Relaxed structures: In5P4As

Films of In5P4As with (11-20) faces were cut to different thicknesses. Each has the bulk's composition, and bare surfaces. Indices refer to the conventional cell of the ordered crystal (R-3m). On the cubic axes of the simpler crystal in which P and As aren't told apart, (11-20) is of the type {110}. The in-plane lattice was held at the bulk's, and all atoms relaxed.

The (11-20) surface of In5P4As (R-3m), 3.9 Å film, relaxed in r2SCAN:
20
Lattice="16.2096 -0.009 0 -0.9361 6.6951 0 0 0 14.9361" pbc="T T F"
As -0.468 3.348 6.226
P 12.855 0.68 6.395
P 6.213 2 6.378
P 9.061 4.686 6.378
P 2.419 6.007 6.395
In 8.105 -0.004 6.975
In 1.469 1.276 6.978
In 10.95 2.683 6.975
In 4.324 4.003 6.975
In 13.804 5.41 6.978
In 4.792 0.655 7.961
In 14.272 2.062 7.958
In 7.637 3.343 7.961
In 1.001 4.624 7.958
In 10.482 6.031 7.961
P 2.887 2.659 8.541
P 12.387 4.027 8.541
P 9.529 1.338 8.558
P 5.745 5.348 8.558
As 0 0 8.711

The (11-20) surface of In5P4As (R-3m), 3.9 Å film, relaxed in PBEsol:
20
Lattice="16.1451 0 0 -0.9286 6.642 0 0 0 14.9361" pbc="T T F"
As -0.464 3.321 6.238
P 12.815 0.702 6.399
P 6.186 1.983 6.383
P 9.031 4.659 6.383
P 2.402 5.94 6.399
In 8.073 0 6.947
In 1.463 1.259 6.924
In 10.912 2.681 6.949
In 4.305 3.961 6.949
In 13.754 5.383 6.924
In 4.769 0.64 7.987
In 14.218 2.062 8.012
In 7.608 3.321 7.989
In 0.998 4.58 8.012
In 10.447 6.002 7.987
P 2.866 2.619 8.538
P 12.351 4.023 8.538
P 9.495 1.338 8.553
P 5.721 5.304 8.553
As 0 0 8.698

The (11-20) surface of In5P4As (R-3m), 5.8 Å film, relaxed in r2SCAN:
30
Lattice="16.2096 -0.009 0 -0.9361 6.6951 0 0 0 16.8723" pbc="T T F"
As -0.468 3.348 6.447
P 12.848 0.741 6.542
P 2.426 5.945 6.542
In 8.105 -0.004 6.612
In 1.541 1.283 6.553
P 6.202 1.978 6.562
In 10.936 2.717 6.624
In 4.337 3.969 6.624
P 9.072 4.708 6.562
In 13.732 5.403 6.553
As 0 0 8.436
In 4.786 0.621 8.436
P 9.523 1.347 8.436
In 14.238 2.038 8.436
P 2.882 2.639 8.436
In 7.637 3.343 8.436
P 12.392 4.047 8.436
In 1.036 4.648 8.436
P 5.751 5.34 8.436
In 10.487 6.066 8.436
In 10.936 2.717 10.249
In 4.337 3.969 10.249
In 8.105 -0.004 10.26
P 12.848 0.741 10.33
In 1.541 1.283 10.319
P 6.202 1.978 10.31
P 9.072 4.708 10.31
In 13.732 5.403 10.319
P 2.426 5.945 10.33
As -0.468 3.348 10.426

The (11-20) surface of In5P4As (R-3m), 5.8 Å film, relaxed in PBEsol:
30
Lattice="16.1451 0 0 -0.9286 6.642 0 0 0 16.8723" pbc="T T F"
In 1.541 1.279 6.549
As -0.464 3.321 6.461
In 13.675 5.363 6.549
In 8.073 0 6.615
P 12.796 0.746 6.559
P 6.179 1.968 6.581
In 10.897 2.704 6.628
In 4.319 3.938 6.628
P 9.038 4.674 6.581
P 2.42 5.896 6.559
As 0 0 8.436
In 4.764 0.618 8.436
P 9.487 1.34 8.436
In 14.181 2.034 8.436
P 2.87 2.614 8.436
In 7.608 3.321 8.436
P 12.347 4.028 8.436
In 1.036 4.608 8.436
P 5.729 5.302 8.436
In 10.452 6.024 8.436
In 10.897 2.704 10.244
In 4.319 3.938 10.244
In 8.073 0 10.257
P 12.796 0.746 10.313
In 1.541 1.279 10.324
P 6.179 1.968 10.291
P 9.038 4.674 10.291
In 13.675 5.363 10.324
P 2.42 5.896 10.313
As -0.464 3.321 10.411

The (11-20) surface of In5P4As (R-3m), 7.7 Å film, relaxed in r2SCAN:
40
Lattice="16.2096 -0.009 0 -0.9361 6.6951 0 0 0 18.8084" pbc="T T F"
As -0.468 3.348 6.309
P 12.823 0.702 6.433
P 2.45 5.984 6.433
P 6.209 1.985 6.454
P 9.065 4.701 6.454
In 8.105 -0.004 6.741
In 1.521 1.298 6.654
In 10.934 2.701 6.737
In 4.339 3.985 6.737
In 13.752 5.388 6.654
In 4.795 0.641 8.192
In 14.243 2.031 8.164
In 7.637 3.343 8.175
In 1.03 4.655 8.164
In 10.478 6.046 8.192
P 2.882 2.644 8.448
P 12.391 4.042 8.448
As 0 0 8.467
P 9.529 1.344 8.468
P 5.745 5.342 8.468
P 6.213 1.995 10.341
As -0.468 3.348 10.341
P 9.061 4.691 10.341
P 12.859 0.694 10.361
P 2.414 5.992 10.361
In 8.105 -0.004 10.634
In 1.498 1.307 10.644
In 10.946 2.698 10.616
In 4.327 3.988 10.616
In 13.775 5.379 10.644
In 4.807 0.637 12.071
In 7.637 3.343 12.068
In 10.466 6.049 12.071
In 14.22 2.041 12.155
In 1.053 4.646 12.155
P 9.533 1.353 12.354
P 2.918 2.637 12.376
P 12.355 4.05 12.376
P 5.74 5.333 12.354
As 0 0 12.499

The (11-20) surface of In5P4As (R-3m), 7.7 Å film, relaxed in PBEsol:
40
Lattice="16.1451 0 0 -0.9286 6.642 0 0 0 18.8084" pbc="T T F"
As -0.464 3.321 6.343
P 12.763 0.7 6.452
P 6.186 1.971 6.481
P 9.031 4.671 6.481
P 2.453 5.942 6.452
In 8.073 0 6.747
In 1.522 1.289 6.656
In 10.889 2.689 6.743
In 4.327 3.953 6.743
In 13.695 5.353 6.656
In 4.777 0.636 8.227
In 14.172 2.02 8.19
In 7.608 3.321 8.209
In 1.044 4.622 8.19
In 10.439 6.006 8.227
As 0 0 8.493
P 9.491 1.338 8.496
P 2.873 2.621 8.477
P 12.343 4.022 8.477
P 5.726 5.304 8.496
P 12.807 0.701 10.331
P 6.19 1.983 10.312
As -0.464 3.321 10.315
P 9.027 4.659 10.312
P 2.409 5.942 10.331
In 8.073 0 10.6
In 1.508 1.301 10.619
In 10.903 2.685 10.582
In 4.313 3.957 10.582
In 13.708 5.341 10.619
In 4.792 0.632 12.066
In 7.608 3.321 12.061
In 10.425 6.01 12.066
In 14.159 2.032 12.153
In 1.057 4.61 12.153
P 9.495 1.35 12.327
P 5.721 5.292 12.327
P 2.917 2.621 12.356
P 12.299 4.021 12.356
As 0 0 12.465
